Relaxed structures: In5N2AsSb2

In In5N2AsSb2, every In atom was replaced by Al or Ga. Each began in the structure of In5N2AsSb2, and the atoms and the lattice relaxed within its symmetry.

In5N2AsSb2 (R3m), relaxed in PBEsol:
{"group": "R3m", "cell": {"a": 4.048, "c": 52.251}, "sites": [["As", "3a", 0, 0, 0.5506], ["In", "3a", 0, 0, 0.0159], ["In", "3a", 0, 0, 0.1971], ["In", "3a", 0, 0, 0.3991], ["In", "3a", 0, 0, 0.6004], ["In", "3a", 0, 0, 0.7828], ["N", "3a", 0, 0, 0.3578], ["N", "3a", 0, 0, 0.7422], ["Sb", "3a", 0, 0, 0.1437], ["Sb", "3a", 0, 0, 0.9605]]}

In5N2AsSb2 (R3m), relaxed in r2SCAN:
{"group": "R3m", "cell": {"a": 4.086, "c": 52.183}, "sites": [["As", "3a", 0, 0, 0.5505], ["In", "3a", 0, 0, 0.0157], ["In", "3a", 0, 0, 0.1973], ["In", "3a", 0, 0, 0.3992], ["In", "3a", 0, 0, 0.6005], ["In", "3a", 0, 0, 0.7832], ["N", "3a", 0, 0, 0.3579], ["N", "3a", 0, 0, 0.7423], ["Sb", "3a", 0, 0, 0.1435], ["Sb", "3a", 0, 0, 0.9601]]}

In5N2AsSb2 (R3m), relaxed in HISS:
{"group": "R3m", "cell": {"a": 4.056, "c": 51.557}, "sites": [["As", "3a", 0, 0, 0.5505], ["In", "3a", 0, 0, 0.015], ["In", "3a", 0, 0, 0.1974], ["In", "3a", 0, 0, 0.399], ["In", "3a", 0, 0, 0.6007], ["In", "3a", 0, 0, 0.7836], ["N", "3a", 0, 0, 0.3578], ["N", "3a", 0, 0, 0.7426], ["Sb", "3a", 0, 0, 0.1435], ["Sb", "3a", 0, 0, 0.9599]]}

In5N2AsSb2 (R3m), relaxed in HSE06:
{"group": "R3m", "cell": {"a": 4.073, "c": 52.165}, "sites": [["As", "3a", 0, 0, 0.4495], ["In", "3a", 0, 0, 0.2168], ["In", "3a", 0, 0, 0.3995], ["In", "3a", 0, 0, 0.6009], ["In", "3a", 0, 0, 0.8028], ["In", "3a", 0, 0, 0.9845], ["N", "3a", 0, 0, 0.2575], ["N", "3a", 0, 0, 0.6421], ["Sb", "3a", 0, 0, 0.0399], ["Sb", "3a", 0, 0, 0.8565]]}

Al5N2AsSb2 (R3m), unstable to distortion according to a learned potential, relaxed in PBEsol:
{"group": "R3m", "cell": {"a": 3.571, "c": 50.176}, "sites": [["Al", "3a", 0, 0, 0.0187], ["Al", "3a", 0, 0, 0.1963], ["Al", "3a", 0, 0, 0.3984], ["Al", "3a", 0, 0, 0.5996], ["Al", "3a", 0, 0, 0.7772], ["As", "3a", 0, 0, 0.5517], ["N", "3a", 0, 0, 0.3602], ["N", "3a", 0, 0, 0.74], ["Sb", "3a", 0, 0, 0.1433], ["Sb", "3a", 0, 0, 0.9644]]}

Al5N2AsSb2 (R3m), unstable to distortion according to a learned potential, relaxed in r2SCAN (doubtful: it relaxed to a cell whose proportions differ from the given one's by over 8%):
{"group": "R3m", "cell": {"a": 3.757, "c": 47.943}, "sites": [["Al", "3a", 0, 0, 0.2193], ["Al", "3a", 0, 0, 0.3991], ["Al", "3a", 0, 0, 0.6014], ["Al", "3a", 0, 0, 0.803], ["Al", "3a", 0, 0, 0.9828], ["As", "3a", 0, 0, 0.4497], ["N", "3a", 0, 0, 0.2581], ["N", "3a", 0, 0, 0.6403], ["Sb", "3a", 0, 0, 0.0385], ["Sb", "3a", 0, 0, 0.8578]]}

Al5N2AsSb2 (R3m), unstable to distortion according to a learned potential, relaxed in HISS (doubtful: it relaxed to a cell whose proportions differ from the given one's by over 8%):
{"group": "R3m", "cell": {"a": 3.747, "c": 47.555}, "sites": [["Al", "3a", 0, 0, 0.219], ["Al", "3a", 0, 0, 0.3986], ["Al", "3a", 0, 0, 0.6016], ["Al", "3a", 0, 0, 0.8028], ["Al", "3a", 0, 0, 0.9835], ["As", "3a", 0, 0, 0.4495], ["N", "3a", 0, 0, 0.2579], ["N", "3a", 0, 0, 0.6404], ["Sb", "3a", 0, 0, 0.0388], ["Sb", "3a", 0, 0, 0.8579]]}

Al5N2AsSb2 (R3m), unstable to distortion according to a learned potential, relaxed in HSE06 (doubtful: it relaxed to a cell whose proportions differ from the given one's by over 8%):
{"group": "R3m", "cell": {"a": 3.743, "c": 47.971}, "sites": [["Al", "3a", 0, 0, 0.0174], ["Al", "3a", 0, 0, 0.1968], ["Al", "3a", 0, 0, 0.3986], ["Al", "3a", 0, 0, 0.601], ["Al", "3a", 0, 0, 0.7805], ["As", "3a", 0, 0, 0.5504], ["N", "3a", 0, 0, 0.3597], ["N", "3a", 0, 0, 0.7417], ["Sb", "3a", 0, 0, 0.1421], ["Sb", "3a", 0, 0, 0.9617]]}

Ga5N2AsSb2 (R3m), relaxed in r2SCAN:
{"group": "R3m", "cell": {"a": 3.821, "c": 47.864}, "sites": [["As", "3a", 0, 0, 0.4499], ["Ga", "3a", 0, 0, 0.2172], ["Ga", "3a", 0, 0, 0.3993], ["Ga", "3a", 0, 0, 0.6012], ["Ga", "3a", 0, 0, 0.8023], ["Ga", "3a", 0, 0, 0.984], ["N", "3a", 0, 0, 0.2571], ["N", "3a", 0, 0, 0.6414], ["Sb", "3a", 0, 0, 0.0404], ["Sb", "3a", 0, 0, 0.8572]]}

Ga5N2AsSb2 (R3m), relaxed in HISS:
{"group": "R3m", "cell": {"a": 3.795, "c": 47.425}, "sites": [["As", "3a", 0, 0, 0.5502], ["Ga", "3a", 0, 0, 0.0153], ["Ga", "3a", 0, 0, 0.1978], ["Ga", "3a", 0, 0, 0.3987], ["Ga", "3a", 0, 0, 0.601], ["Ga", "3a", 0, 0, 0.7831], ["N", "3a", 0, 0, 0.3586], ["N", "3a", 0, 0, 0.743], ["Sb", "3a", 0, 0, 0.1429], ["Sb", "3a", 0, 0, 0.9595]]}

Ga5N2AsSb2 (R3m), relaxed in HSE06:
{"group": "R3m", "cell": {"a": 3.815, "c": 47.951}, "sites": [["As", "3a", 0, 0, 0.45], ["Ga", "3a", 0, 0, 0.2172], ["Ga", "3a", 0, 0, 0.3994], ["Ga", "3a", 0, 0, 0.6011], ["Ga", "3a", 0, 0, 0.8025], ["Ga", "3a", 0, 0, 0.984], ["N", "3a", 0, 0, 0.2571], ["N", "3a", 0, 0, 0.6413], ["Sb", "3a", 0, 0, 0.0402], ["Sb", "3a", 0, 0, 0.8572]]}
